Relaxed structures: Sc2CS

In Sc2CS, a fraction x of the Sc atoms was replaced by In. Every composition used one cell of 16 atoms with 8 of these sites, and the atoms and the lattice relaxed.

Sc5In3C4S4 (Cm), relaxed in PBEsol (VASP):
{"group": "Cm", "cell": {"a": 11.993, "b": 6.921, "c": 7.136, "beta": 123.19}, "sites": [["C", "2a", 0.0109, 0.5, 0.0054], ["C", "2a", 0.4961, 0.5, 0.9909], ["C", "4b", 0.2497, 0.2505, 0.0047], ["In", "2a", 0.2238, 0, 0.1965], ["In", "2a", 0.2683, 0.5, 0.8103], ["In", "2a", 0.2802, 0, 0.8179], ["S", "2a", 0.4948, 0.5, 0.4869], ["S", "2a", 0.4954, 0, 0.4945], ["S", "4b", 0.2468, 0.2536, 0.5], ["Sc", "2a", 0.2348, 0.5, 0.2034], ["Sc", "4b", 0.0182, 0.2479, 0.7905], ["Sc", "4b", 0.483, 0.2505, 0.202]]}

ScInCS (P2/m), relaxed in PBEsol (VASP):
{"group": "P2/m", "cell": {"a": 6.021, "b": 3.48, "c": 6.372, "beta": 109.57}, "sites": [["C", "1a", 0, 0, 0], ["C", "1e", 0.5, 0.5, 0], ["In", "2n", 0.2417, 0.5, 0.1963], ["S", "1f", 0, 0.5, 0.5], ["S", "1g", 0.5, 0, 0.5], ["Sc", "2m", 0.2551, 0, 0.7982]]}

ScIn3C2S2 (R-3m), relaxed in PBEsol (VASP):
{"group": "R-3m", "cell": {"a": 7.032, "c": 18.123}, "sites": [["C", "3b", 0, 0, 0.5], ["C", "9d", 0, 0.5, 0.5], ["In", "18h", 0.0005, 0.5002, 0.7663], ["S", "3a", 0, 0, 0], ["S", "9e", 0, 0.5, 0], ["Sc", "6c", 0, 0, 0.231]]}

In2CS (R-3m), relaxed in r2SCAN (VASP):
{"group": "R-3m", "cell": {"a": 3.575, "c": 18.333}, "sites": [["C", "3a", 0, 0, 0], ["In", "6c", 0, 0, 0.2661], ["S", "3b", 0, 0, 0.5]]}
